Computed properties of CdBe4STe4 (Imm2)

CdBe4STe4 was derived from CdZn4STe4 (Imm2; itself made from CdZn4SSe4 by substitution) by replacing Zn by Be.

Structure relaxed by PBE in the program GPAW. Also run on that structure: the hybrid HSE06@PBE (GPAW). Relaxed separately: the machine-learned potential MACE-MPA-0+D3(BJ).

Computing times, on virtual CPUs of a shared server
Method | k-points | One run
PBE (GPAW) | 6×6×6 | 3.7 min on 8 CPUs
HSE06@PBE (GPAW) | 3×3×3 | 6.7 min on 2 CPUs
MACE-MPA-0+D3(BJ) | n/a | under 1 s on 1 CPU
One run is the wall time to compute the 10-atom cell from scratch, at fixed geometry with those k-points, plus any analysis of its bands, orbitals and charges, which differs between methods.

The HSE06@PBE k-mesh misses a band edge, which was reached by a step of 0.30 eV along the PBE bands. Spin-orbit coupling is left out of the properties listed below, though the crystal holds Te. The formation energy's elemental references include the S8 molecule.

Property | Method and value
Band gap (eV) | PBE gives 2.15, HSE06@PBE gives 2.85
Formation energy (eV/atom) | PBE gives −0.454, MACE-MPA-0+D3(BJ) gives −0.406
Volume per atom (Å³) | PBE gives 23.14, MACE-MPA-0+D3(BJ) gives 22.54
Bulk modulus (GPa) | MACE-MPA-0+D3(BJ) gives 64

In PBE the gap is indirect; the valence edge is mainly Te p.

At 0 K, MACE-MPA-0+D3(BJ) finds no imaginary vibration in a supercell of 80 atoms.

The crystal is orthorhombic (Imm2). Its primitive cell in POSCAR format:
CdBe4STe4
1.0
-4.0347 0 0
0 0 -5.755
2.0173 -9.9646 -2.8775
S Be Cd Te
1 4 1 4
Direct
0.5 0.6817 0
0.5935 0.4162 0.1871
0.2045 0.8072 0.409
0.7955 0.2161 0.591
0.4065 0.6033 0.8129
0 0.9574 0
0.1073 0.1619 0.2145
0.6958 0.5691 0.3917
0.3042 0.9608 0.6083
0.8927 0.3764 0.7855

Cd has 2 S at 2.57 and 2 Te at 2.79 Å.